Relaxed structures: CdPb3Te4

Biaxial strain was applied to CdPb3Te4 in the (001) plane. Positive strain is tensile. The atoms and the rest of the lattice relaxed, so that the only stress is the imposed one.

CdPb3Te4 (Pm-3m), +0.8% biaxial strain in the (001) plane, relaxed in PBEsol:
{"group": "P4/mmm", "cell": {"a": 6.39, "c": 6.332}, "sites": [["Cd", "1a", 0, 0, 0], ["Pb", "1c", 0.5, 0.5, 0], ["Pb", "2e", 0, 0.5, 0.5], ["Te", "1b", 0, 0, 0.5], ["Te", "1d", 0.5, 0.5, 0.5], ["Te", "2f", 0, 0.5, 0]]}

CdPb3Te4 (Pm-3m), +1.6% biaxial strain in the (001) plane, relaxed in PBEsol:
{"group": "P4/mmm", "cell": {"a": 6.441, "c": 6.324}, "sites": [["Cd", "1a", 0, 0, 0], ["Pb", "1c", 0.5, 0.5, 0], ["Pb", "2e", 0, 0.5, 0.5], ["Te", "1b", 0, 0, 0.5], ["Te", "1d", 0.5, 0.5, 0.5], ["Te", "2f", 0, 0.5, 0]]}

CdPb3Te4 (Pm-3m), +2.4% biaxial strain in the (001) plane, relaxed in PBEsol:
{"group": "P4/mmm", "cell": {"a": 6.492, "c": 6.317}, "sites": [["Cd", "1a", 0, 0, 0], ["Pb", "1c", 0.5, 0.5, 0], ["Pb", "2e", 0, 0.5, 0.5], ["Te", "1b", 0, 0, 0.5], ["Te", "1d", 0.5, 0.5, 0.5], ["Te", "2f", 0, 0.5, 0]]}

CdPb3Te4 (Pm-3m), +2.4% biaxial strain in the (001) plane, other dimensions held, relaxed in PBEsol:
{"group": "P4/mmm", "cell": {"a": 6.492, "c": 6.34}, "sites": [["Cd", "1a", 0, 0, 0], ["Pb", "1c", 0.5, 0.5, 0], ["Pb", "2e", 0, 0.5, 0.5], ["Te", "1b", 0, 0, 0.5], ["Te", "1d", 0.5, 0.5, 0.5], ["Te", "2f", 0, 0.5, 0]]}
